Ga2Ti2O7 (P21/c)

The starting structure is a calculated one from the Alexandria database (agm005571164).

Method
Structure relaxed by HSE06 in our DFT code. Relaxed separately: r2SCAN (our DFT code), the machine-learned potential MACE-MPA-0 and r2SCAN+D3(BJ)-ATM (our DFT code).

Computing times, on virtual CPUs of a shared AMD EPYC server
Method | k-points | One run
HSE06 (our DFT code) | 4×2×4 | 94 s on 2 CPUs
HSE06 (VASP) | 3×2×3 | not given
r2SCAN (our DFT code) | 4×2×4 | 59 s on 1 CPU
r2SCAN+D3(BJ)-ATM (our DFT code) | 4×2×4 | 35 s on 1 CPU
HSEsol (our DFT code) | 3×2×3 | 60 s on 2 CPUs
MACE-MPA-0 | n/a | under 1 s on 1 CPU
One run is the wall time to compute the 22-atom cell from scratch, at fixed geometry with those k-points, plus any analysis of its bands, orbitals and charges, which differs between methods. Semilocal runs correct the energies, forces and stresses of HSE06 (VASP) and HSEsol (our DFT code) for a coarse k-mesh, and a single run's time leaves them out.

Structure
Monoclinic, P21/c (No. 14), with a = 5.208 Å, b = 9.876 Å, c = 5.510 Å, β = 99.8°
O 2a (0, 0, 0), 4e (0.093, 0.779, 0.344), 4e (0.306, 0.505, 0.152), 4e (0.437, 0.214, 0.012)
Ti 4e (0.168, 0.388, 0.327)
Ga 4e (0.329, 0.690, 0.161)

Ti has 4 O at 1.74 to 1.88 Å; Ga has 5 O at 1.83 to 2.01 Å.

Stability
At 0 K, PBEsol in our DFT code finds no imaginary vibration at the zone centre.

Properties
Band gap (eV): HSE06 gives 5.21, r2SCAN gives 3.75, r2SCAN+D3(BJ)-ATM gives 3.72
Formation energy (eV/atom): HSE06 gives −2.568, r2SCAN gives −2.669, MACE-MPA-0 gives −2.598, r2SCAN+D3(BJ)-ATM gives −2.681
Volume per atom (Å³): HSE06 gives 12.69, r2SCAN gives 12.52, MACE-MPA-0 gives 13.22, r2SCAN+D3(BJ)-ATM gives 12.38
Bulk modulus (GPa): MACE-MPA-0 gives 70
Harmonic-mean hole mass (m_e): r2SCAN gives 1.61, r2SCAN+D3(BJ)-ATM gives 1.58
Shear modulus (GPa): MACE-MPA-0 gives 25
Debye temperature from elasticity (K): MACE-MPA-0 gives 354
Highest TO phonon at Γ (cm⁻¹): MACE-MPA-0 gives 955

In HSE06 the gap is nearly direct; the valence edge is mainly O p.